Relaxed structures: CdZnO2

The Zn and Cd atoms of CdZnO2 were arranged in different patterns on the sites that they share. All patterns used one cell of 16 atoms with 8 of these sites, and the atoms and the lattice relaxed.

CdZnO2 (Cm), relaxed in PBEsol (VASP):
{"group": "Cm", "cell": {"a": 5.854, "b": 3.379, "c": 5.637, "beta": 90.0}, "sites": [["Cd", "2a", 0.0001, 0, 0.511], ["O", "2a", 0.1668, 0.5, 0.3464], ["O", "2a", 0.4999, 0.5, 0.9008], ["Zn", "2a", 0.1665, 0.5, 0.0023]]}

CdZnO2 (Pmc21), Pm order with 67% unlike pairs, relaxed in PBEsol (VASP):
{"group": "Pmc2_1", "cell": {"a": 3.38, "b": 5.99, "c": 5.493}, "sites": [["Cd", "2a", 0, 0.3265, 0.4989], ["O", "2a", 0, 0.3169, 0.0949], ["O", "2b", 0.5, 0.1379, 0.6442], ["Zn", "2b", 0.5, 0.1622, 0.0014]]}

CdZnO2 (P1), relaxed in PBEsol (VASP):
16
Lattice="-3.4854 0.0533 -5.5039 3.3936 0.0004 -5.4486 -3.3937 -5.8775 0.0004" pbc="T T T"
O -1.644 -4.928 -8.868
O 0.053 -1.99 -8.869
Cd -3.469 -5.834 -8.135
Cd -1.772 -2.895 -8.135
O -1.612 -2.987 -5.942
O 0.085 -0.049 -5.942
Cd -5.188 -4.841 -5.586
Cd -3.491 -1.902 -5.586
Zn -1.703 -4.894 -5.397
Zn -0.007 -1.955 -5.397
O -1.783 -4.848 -3.384
O -0.086 -1.909 -3.384
Zn -3.435 -5.853 -2.814
Zn -1.738 -2.914 -2.814
O -3.553 -5.786 -0.818
O -1.856 -2.847 -0.818

CdZnO2 (Pmn21), Pm order with 50% unlike pairs, relaxed in PBEsol (VASP):
{"group": "Pmn2_1", "cell": {"a": 3.388, "b": 6.108, "c": 5.332}, "sites": [["Cd", "2a", 0, 0.6021, 0.5104], ["O", "2a", 0, 0.611, 0.0936], ["O", "2a", 0, 0.9452, 0.631], ["Zn", "2a", 0, 0.921, 0.0044]]}
